Crystal record: AgAuGa2Se4 (P2/m)

This crystal was built from AuGaSe2 (P42/m) by replacing 50% of the Au by Ag in an ordered pattern.

Method
Structure relaxed by r2SCAN in our DFT code. Also run on that structure: the hybrid HSE06 (VASP). Relaxed separately: PBEsol (our DFT code).

Computing times, on virtual CPUs of a shared AMD EPYC server
Method | k-points | One run
r2SCAN (our DFT code) | 4×4×4 | 45 s on 1 CPU
PBEsol (our DFT code) | 4×4×4 | 34 s on 1 CPU
r2SCAN+D3(BJ)+SOC (our DFT code) | 4×4×4 | 52 s on 2 CPUs
DD-RSH-CAM (VASP) | 2×2×2 | not given
HSE06 (VASP) | 2×2×2 | not given
One run is the wall time to compute the 8-atom cell from scratch, at fixed geometry with those k-points, plus any analysis of its bands, orbitals and charges, which differs between methods. One run of DD-RSH-CAM (VASP) leaves out the run for its permittivity.

Properties
Property | Method and value
Band gap (eV) | r2SCAN gives 2.34, HSE06 gives 3.05, PBEsol gives 1.82
Formation energy (eV/atom) | r2SCAN gives −0.446, PBEsol gives −0.310
Volume per atom (Å³) | r2SCAN gives 31.05, PBEsol gives 29.41
Mean static permittivity | r2SCAN gives 6.0, PBEsol gives 6.9
Bulk modulus (GPa) | PBEsol gives 9
Harmonic-mean electron mass (m_e) | r2SCAN gives 0.877, PBEsol gives 0.745

In r2SCAN the gap is indirect; the conduction edge is mainly Se p and Ga s. The hybrid DD-RSH-CAM in the program VASP disagrees on the band gap, giving 3.91 eV. M11-L in the program VASP has no result, as it failed a test of convergence.

Stability
At 0 K, r2SCAN finds no imaginary vibration at the zone centre, though the machine-learned potential MACE-MPA-0+D3(BJ) finds a vibration that is very soft or unstable.

Structure
data_AgAuGa2Se4
_symmetry_space_group_name_H-M 'P2/m'
_symmetry_Int_Tables_number 10
_cell_length_a 6.25
_cell_length_b 6.34
_cell_length_c 6.274
_cell_angle_alpha 90
_cell_angle_beta 92.52
_cell_angle_gamma 90
loop_
_atom_site_label
_atom_site_fract_x
_atom_site_fract_y
_atom_site_fract_z
Ga1 0 0.2479 0
Se1 0.1893 0 0.2365
Se2 0.7696 0.5 0.1791
Ag1 0.5 0 0
Au1 0 0.5 0.5